Relaxed structures from a DFT study of interstitial Ni in AlN (P63mc); neutral

They can include metastable forms, forms that only their symmetry keeps from distorting, and reference structures, such as a clean host or a free molecule. Many lattices were held, and may come from another functional.

A supercell with the defect (36 Al, 36 N and 1 Ni atoms), relaxed in r2SCAN:
73
Lattice="9.3154 0 0 4.6577 8.0673 0 0 0 9.952" pbc="T T T"
Al 3.106 1.788 0.007
Al 4.657 4.482 -0.001
Al 10.87 4.482 0
Al 6.214 7.172 0.007
Al 9.313 7.172 0.007
Al 12.421 7.169 -0.001
Ni 7.764 2.688 1.516
N 6.126 1.743 1.92
N 9.401 1.743 1.92
N 3.106 1.788 1.906
N 4.632 4.496 1.9
N 10.895 4.496 1.9
N 7.764 4.579 1.92
N 12.421 7.14 1.9
N 6.215 7.172 1.906
N 9.312 7.172 1.906
Al 1.579 0.88 2.507
Al 4.633 0.881 2.507
Al 3.106 3.577 2.493
Al 4.665 6.278 2.493
Al 7.764 6.303 2.507
Al 10.862 6.278 2.493
Al 7.764 0.791 2.568
Al 6.121 3.637 2.568
Al 9.406 3.637 2.568
N 1.561 0.891 4.404
N 4.651 0.891 4.404
N 7.763 0.877 4.432
N 3.106 3.585 4.392
N 6.195 3.594 4.432
N 9.332 3.594 4.432
N 4.658 6.274 4.392
N 7.763 6.282 4.404
N 10.868 6.274 4.392
Al 3.106 1.794 4.99
Al 6.202 1.787 4.985
Al 9.325 1.787 4.985
Al 4.642 4.49 5.003
Al 7.764 4.491 4.985
Al 10.885 4.49 5.003
Al 6.209 7.169 4.99
Al 9.317 7.169 4.99
Al 12.421 7.151 5.003
N 3.106 1.797 6.88
N 6.207 1.79 6.875
N 9.319 1.79 6.875
N 4.647 4.487 6.885
N 7.764 4.485 6.875
N 10.88 4.487 6.885
N 6.207 7.168 6.88
N 9.32 7.168 6.88
N 12.421 7.157 6.885
Al 7.763 0.89 7.448
Al 6.206 3.588 7.448
Al 9.321 3.588 7.448
Al 1.557 0.893 7.462
Al 4.654 0.893 7.462
Al 3.106 3.584 7.482
Al 4.659 6.274 7.481
Al 7.764 6.278 7.462
Al 10.868 6.274 7.482
N 7.763 0.871 9.33
N 6.19 3.597 9.33
N 9.337 3.597 9.33
N 1.565 0.889 9.352
N 4.646 0.889 9.352
N 3.106 3.582 9.376
N 4.66 6.275 9.376
N 7.764 6.288 9.352
N 10.867 6.275 9.376
Al 6.193 1.782 9.919
Al 9.334 1.782 9.919
Al 7.764 4.501 9.919

A supercell with the defect (96 Al, 96 N and 1 Ni atoms), relaxed in r2SCAN:
193
Lattice="12.4205 0 0 6.2102 10.7565 0 0 0 14.928" pbc="T T T"
Al 3.108 1.791 0.005
Al 6.208 1.791 0.005
Al 4.658 4.481 0.006
Al 6.211 7.171 0.006
Al 9.315 7.174 0.005
Al 12.42 7.174 0.005
Al 15.525 7.171 0.006
Al 7.766 9.858 0.005
Al 10.868 9.86 0.005
Al 13.97 9.858 0.005
Ni 10.87 2.69 1.529
N 9.226 1.74 1.921
N 12.509 1.736 1.921
N 3.12 1.79 1.906
N 6.195 1.79 1.906
N 4.657 4.483 1.905
N 7.726 4.503 1.901
N 14.009 4.502 1.902
N 10.864 4.587 1.921
N 6.208 7.169 1.905
N 9.309 7.185 1.906
N 12.426 7.185 1.906
N 15.527 7.169 1.905
N 7.772 9.848 1.906
N 13.963 9.848 1.906
N 17.078 9.817 1.901
N 10.868 9.86 1.907
Al 1.589 0.875 2.507
Al 4.658 0.893 2.498
Al 7.727 0.876 2.507
Al 3.12 3.581 2.496
Al 6.195 3.581 2.496
Al 4.658 6.275 2.494
Al 7.759 6.29 2.496
Al 10.868 6.317 2.508
Al 13.977 6.289 2.496
Al 6.221 8.953 2.496
Al 9.319 8.966 2.498
Al 12.417 8.966 2.498
Al 15.515 8.953 2.496
Al 10.868 0.784 2.57
Al 9.218 3.642 2.57
Al 12.517 3.641 2.57
N 1.563 0.891 4.406
N 4.658 0.896 4.398
N 7.753 0.891 4.406
N 10.868 0.877 4.436
N 3.107 3.585 4.398
N 6.209 3.586 4.397
N 9.298 3.596 4.436
N 12.438 3.596 4.436
N 4.658 6.275 4.395
N 7.763 6.277 4.398
N 10.868 6.287 4.406
N 13.974 6.277 4.398
N 6.212 8.963 4.398
N 9.317 8.965 4.398
N 12.42 8.965 4.398
N 15.525 8.963 4.397
Al 3.109 1.792 4.991
Al 6.206 1.792 4.991
Al 9.306 1.787 4.991
Al 12.43 1.787 4.991
Al 4.658 4.483 4.986
Al 7.745 4.492 5.01
Al 10.868 4.492 4.991
Al 13.991 4.492 5.01
Al 6.209 7.17 4.986
Al 9.313 7.175 4.991
Al 12.422 7.175 4.991
Al 15.527 7.17 4.986
Al 17.078 9.839 5.01
Al 7.765 9.856 4.991
Al 10.868 9.86 4.987
Al 13.971 9.856 4.991
N 3.106 1.793 6.887
N 6.208 1.793 6.887
N 9.313 1.791 6.887
N 12.422 1.791 6.887
N 4.657 4.483 6.883
N 7.755 4.485 6.898
N 10.867 4.484 6.887
N 13.979 4.485 6.898
N 6.209 7.17 6.883
N 9.313 7.171 6.887
N 12.422 7.171 6.887
N 15.526 7.17 6.883
N 7.762 9.857 6.887
N 10.867 9.86 6.884
N 13.973 9.857 6.887
N 17.078 9.852 6.898
Al 1.555 0.895 7.473
Al 4.658 0.895 7.475
Al 7.761 0.895 7.473
Al 10.868 0.895 7.471
Al 3.11 3.585 7.478
Al 6.205 3.585 7.478
Al 9.314 3.586 7.471
Al 12.422 3.586 7.472
Al 4.658 6.275 7.475
Al 7.761 6.279 7.478
Al 10.868 6.277 7.473
Al 13.975 6.279 7.478
Al 6.213 8.96 7.478
Al 9.316 8.964 7.475
Al 12.42 8.964 7.475
Al 15.523 8.96 7.478
N 1.556 0.895 9.369
N 4.658 0.895 9.37
N 7.761 0.895 9.369
N 10.868 0.895 9.367
N 3.109 3.585 9.371
N 6.207 3.585 9.371
N 9.314 3.587 9.367
N 12.423 3.587 9.368
N 4.658 6.275 9.372
N 7.762 6.278 9.371
N 10.868 6.278 9.369
N 13.975 6.278 9.371
N 6.213 8.961 9.371
N 9.317 8.965 9.37
N 12.42 8.965 9.37
N 15.524 8.961 9.371
Al 3.107 1.793 9.958
Al 6.208 1.793 9.958
Al 9.314 1.792 9.951
Al 12.422 1.792 9.951
Al 4.658 4.483 9.964
Al 7.759 4.484 9.953
Al 10.868 4.484 9.951
Al 13.977 4.484 9.953
Al 6.21 7.171 9.964
Al 9.314 7.173 9.958
Al 12.421 7.173 9.958
Al 15.526 7.17 9.964
Al 7.764 9.858 9.958
Al 10.868 9.86 9.96
Al 13.972 9.858 9.958
Al 17.078 9.856 9.953
N 9.312 1.79 11.845
N 12.423 1.79 11.845
N 7.755 4.486 11.845
N 10.867 4.485 11.845
N 13.98 4.486 11.845
N 17.078 9.851 11.845
N 3.107 1.793 11.853
N 6.207 1.793 11.853
N 4.657 4.483 11.86
N 6.209 7.17 11.859
N 9.313 7.172 11.853
N 12.422 7.172 11.853
N 15.526 7.17 11.86
N 7.763 9.857 11.853
N 10.868 9.86 11.857
N 13.972 9.857 11.853
Al 1.557 0.894 12.434
Al 4.658 0.896 12.446
Al 7.758 0.894 12.434
Al 10.868 0.89 12.421
Al 3.105 3.585 12.445
Al 6.21 3.585 12.445
Al 9.309 3.589 12.421
Al 12.426 3.589 12.421
Al 4.658 6.275 12.449
Al 7.763 6.275 12.445
Al 10.868 6.28 12.434
Al 13.973 6.275 12.445
Al 6.211 8.963 12.445
Al 9.316 8.964 12.446
Al 12.42 8.964 12.446
Al 15.525 8.963 12.445
N 1.567 0.888 14.327
N 4.658 0.895 14.343
N 7.749 0.889 14.328
N 10.868 0.87 14.305
N 3.109 3.585 14.344
N 6.207 3.585 14.344
N 9.293 3.599 14.305
N 12.443 3.599 14.305
N 4.658 6.275 14.348
N 7.763 6.279 14.344
N 10.868 6.292 14.327
N 13.974 6.279 14.344
N 6.214 8.962 14.344
N 9.317 8.965 14.343
N 12.42 8.965 14.343
N 15.523 8.961 14.344
Al 9.298 1.782 14.896
Al 12.438 1.782 14.896
Al 7.758 4.485 14.925
Al 10.867 4.502 14.896
Al 13.978 4.485 14.925
Al 17.078 9.854 14.925

A supercell with the defect (36 Al, 36 N and 1 Ni atoms), relaxed in HSE06 with r2SCAN's correction to the forces for the k-mesh:
73
Lattice="9.3133 0 0 4.6567 8.0656 0 0 0 9.9491" pbc="T T T"
Al 3.105 1.789 0.006
Al 4.657 4.481 -0.001
Al 10.866 4.481 -0.001
Al 6.212 7.171 0.006
Al 9.311 7.171 0.006
Al 12.418 7.169 -0.001
Ni 7.761 2.688 1.504
N 6.12 1.741 1.919
N 9.397 1.741 1.919
N 3.102 1.786 1.905
N 4.629 4.493 1.9
N 10.889 4.493 1.9
N 7.759 4.577 1.919
N 12.415 7.138 1.9
N 6.21 7.169 1.905
N 9.307 7.169 1.905
Al 1.578 0.881 2.506
Al 4.631 0.881 2.506
Al 3.104 3.577 2.491
Al 4.663 6.277 2.491
Al 7.761 6.302 2.506
Al 10.859 6.277 2.491
Al 7.761 0.796 2.563
Al 6.122 3.634 2.563
Al 9.4 3.635 2.564
N 1.562 0.894 4.402
N 4.651 0.894 4.402
N 7.764 0.881 4.429
N 3.107 3.587 4.39
N 6.196 3.595 4.429
N 9.331 3.595 4.429
N 4.659 6.275 4.39
N 7.764 6.284 4.402
N 10.868 6.275 4.39
Al 3.105 1.794 4.987
Al 6.201 1.788 4.982
Al 9.322 1.787 4.982
Al 4.641 4.49 5
Al 7.761 4.491 4.982
Al 10.882 4.49 5.001
Al 6.207 7.168 4.987
Al 9.315 7.168 4.987
Al 12.418 7.151 5
N 3.102 1.795 6.877
N 6.203 1.788 6.873
N 9.314 1.788 6.873
N 4.644 4.484 6.883
N 7.759 4.482 6.873
N 10.873 4.484 6.883
N 6.202 7.164 6.877
N 9.315 7.164 6.877
N 12.415 7.155 6.883
Al 7.761 0.89 7.447
Al 6.204 3.587 7.447
Al 9.318 3.587 7.447
Al 1.556 0.893 7.458
Al 4.652 0.893 7.458
Al 3.104 3.583 7.478
Al 4.657 6.273 7.478
Al 7.761 6.277 7.458
Al 10.865 6.273 7.478
N 1.568 0.89 9.347
N 4.646 0.89 9.347
N 7.764 0.876 9.33
N 6.192 3.598 9.33
N 9.335 3.598 9.33
N 7.764 6.291 9.347
N 3.107 3.584 9.372
N 4.661 6.276 9.372
N 10.866 6.276 9.372
Al 6.187 1.78 9.916
Al 9.335 1.78 9.916
Al 7.761 4.506 9.916

A supercell with the defect (36 Al, 36 N and 1 Ni atoms), relaxed in PBEsol with r2SCAN's correction to the forces for the k-mesh:
73
Lattice="9.3391 0 0 4.6695 8.0879 0 0 0 9.9644" pbc="T T T"
Al 3.113 1.794 0.005
Al 6.23 7.191 0.005
Al 9.336 7.191 0.005
Ni 7.783 2.696 1.517
N 6.146 1.749 1.925
N 9.414 1.749 1.925
N 3.11 1.79 1.908
N 4.638 4.507 1.901
N 10.921 4.507 1.901
N 7.779 4.581 1.925
N 6.228 7.189 1.908
N 9.333 7.189 1.908
N 12.449 7.153 1.901
Al 1.58 0.884 2.508
Al 4.646 0.885 2.508
Al 3.113 3.585 2.493
Al 4.677 6.295 2.493
Al 7.782 6.317 2.508
Al 10.888 6.294 2.493
Al 7.782 0.788 2.573
Al 6.131 3.649 2.573
Al 9.434 3.649 2.573
N 1.567 0.896 4.408
N 4.665 0.896 4.408
N 7.785 0.882 4.442
N 3.116 3.597 4.396
N 6.212 3.606 4.442
N 9.358 3.606 4.442
N 4.672 6.293 4.396
N 7.785 6.301 4.408
N 10.898 6.293 4.396
Al 3.113 1.799 4.993
Al 6.217 1.792 4.989
Al 9.349 1.792 4.989
Al 4.652 4.504 5.009
Al 7.783 4.504 4.989
Al 10.914 4.504 5.009
Al 6.225 7.188 4.993
Al 9.341 7.188 4.993
Al 12.452 7.169 5.009
N 3.11 1.8 6.888
N 6.219 1.792 6.884
N 9.34 1.792 6.884
N 4.655 4.497 6.895
N 7.78 4.495 6.884
N 10.905 4.497 6.895
N 6.219 7.184 6.888
N 9.341 7.184 6.888
N 12.449 7.173 6.895
Al 1.56 0.896 7.469
Al 4.665 0.896 7.469
Al 7.782 0.892 7.454
Al 3.113 3.593 7.49
Al 6.22 3.597 7.454
Al 9.344 3.597 7.454
Al 4.67 6.291 7.49
Al 7.782 6.295 7.469
Al 10.894 6.291 7.49
N 7.785 0.877 9.34
N 6.208 3.609 9.34
N 9.363 3.609 9.34
N 1.572 0.894 9.363
N 4.66 0.894 9.364
N 3.116 3.594 9.388
N 4.675 6.294 9.388
N 7.785 6.307 9.363
N 10.896 6.294 9.388
Al 6.209 1.788 9.929
Al 9.357 1.787 9.929
Al 7.783 4.513 9.929
Al 4.669 4.494 9.961
Al 10.896 4.494 9.961
Al 12.453 7.189 9.961
